Relaxed structures: CoAg3

A uniaxial stress strained CoAg3 along [100]. Positive strain is tensile. Indices refer to the conventional cell of the ordered crystal (Pmm2). On the hexagonal axes of the simpler crystal in which Co and Ag aren't told apart, [100] is of the type <11-20>. The atoms and the rest of the lattice relaxed, so that the only stress is the imposed one.

CoAg3 (Pmm2), -3% uniaxial strain along [100], spin-polarized, relaxed in PBEsol (VASP):
{"group": "Pmm2", "cell": {"a": 2.647, "b": 4.603, "c": 4.941}, "sites": [["Ag", "1b", 0, 0.5, 0.5157], ["Ag", "1c", 0.5, 0, 0.3227], ["Ag", "1d", 0.5, 0.5, 0.0024], ["Co", "1a", 0, 0, 0.8259]]}

CoAg3 (Pmm2), -1.5% uniaxial strain along [100], spin-polarized, relaxed in PBEsol (VASP):
{"group": "Pmm2", "cell": {"a": 2.688, "b": 4.593, "c": 4.906}, "sites": [["Ag", "1b", 0, 0.5, 0.5132], ["Ag", "1c", 0.5, 0, 0.3251], ["Ag", "1d", 0.5, 0.5, 0.0002], ["Co", "1a", 0, 0, 0.8282]]}

CoAg3 (Pmm2), +1.5% uniaxial strain along [100], spin-polarized, relaxed in PBEsol (VASP):
{"group": "Pmm2", "cell": {"a": 2.77, "b": 4.569, "c": 4.833}, "sites": [["Ag", "1b", 0, 0.5, 0.5073], ["Ag", "1c", 0.5, 0, 0.3307], ["Ag", "1d", 0.5, 0.5, 0.9949], ["Co", "1a", 0, 0, 0.8337]]}

CoAg3 (Pmm2), +3% uniaxial strain along [100], spin-polarized, relaxed in PBEsol (VASP):
{"group": "Pmm2", "cell": {"a": 2.811, "b": 4.556, "c": 4.798}, "sites": [["Ag", "1b", 0, 0.5, 0.5041], ["Ag", "1c", 0.5, 0, 0.3338], ["Ag", "1d", 0.5, 0.5, 0.992], ["Co", "1a", 0, 0, 0.8368]]}

CoAg3 (Pmm2), +3% uniaxial strain along [100], other dimensions held, spin-polarized, relaxed in PBEsol (VASP):
{"group": "Pmm2", "cell": {"a": 2.811, "b": 4.582, "c": 4.869}, "sites": [["Ag", "1b", 0, 0.5, 0.5067], ["Ag", "1c", 0.5, 0, 0.3316], ["Ag", "1d", 0.5, 0.5, 0.9936], ["Co", "1a", 0, 0, 0.8348]]}
